Monoclinic Lu3ScHf2C4 from first principles

Lu3ScHf2C4 was derived from Sc2ZrN2 (Immm) by replacing Zr by Hf, then replacing N by C, then replacing 75% of the Sc by Lu in an ordered pattern.

How was it computed?
Structure relaxed by r2SCAN in a DFT program. Relaxed separately: PBEsol and the machine-learned potential PET-MAD-S 1.6.

Computing times, on virtual CPUs of a shared AMD EPYC server
Method | k-points | One run
r2SCAN | 6×6×6 | 2.6 min on 1 CPU
PBEsol | 6×6×6 | 90 s on 1 CPU
PET-MAD-S 1.6 | n/a | under 1 s on 1 CPU
One run is the wall time to compute the 10-atom cell from scratch, at fixed geometry with those k-points, plus any analysis of its bands, orbitals and charges, which differs between methods.

The formation energy's elemental references include diamond-cubic C. The density of states is a broadened average over interpolated bands, and can be 20% or more from the value at the Fermi level itself.

What does the calculation predict?
Formation energy (eV/atom): r2SCAN gives −0.680, PBEsol gives −0.535, PET-MAD-S 1.6 gives −0.675
Volume per atom (Å³): r2SCAN gives 16.39, PBEsol gives 15.93, PET-MAD-S 1.6 gives 16.32
Bulk modulus (GPa): PBEsol gives 131, PET-MAD-S 1.6 gives 114
Density of states within 0.4 eV of E_F (states/eV per atom): r2SCAN gives 0.35, PBEsol gives 0.44
Shear modulus (GPa): PBEsol gives 94, PET-MAD-S 1.6 gives 84

It has no band gap in r2SCAN.

What is known of its stability?
At 0 K, r2SCAN finds no imaginary vibration at the zone centre. Its r2SCAN energy of mixing from Sc2HfC2 and Lu2HfC2 in the Immm structure is +5 meV/atom.

Where are the atoms?
data_Lu3ScHf2C4
_symmetry_space_group_name_H-M 'C2'
_symmetry_Int_Tables_number 5
_cell_length_a 5.875
_cell_length_b 10.164
_cell_length_c 5.875
_cell_angle_alpha 90
_cell_angle_beta 110.91
_cell_angle_gamma 90
loop_
_atom_site_label
_atom_site_fract_x
_atom_site_fract_y
_atom_site_fract_z
C1 0.2548 0.3445 0.7448
C2 0.2517 0.1574 0.2512
Lu1 0 0.6786 0
Lu2 0 0.176 0.5
Sc1 0 0.8165 0.5
Lu3 0 0.3252 0
Hf1 0 0.0005 0
Hf2 0 0.4996 0.5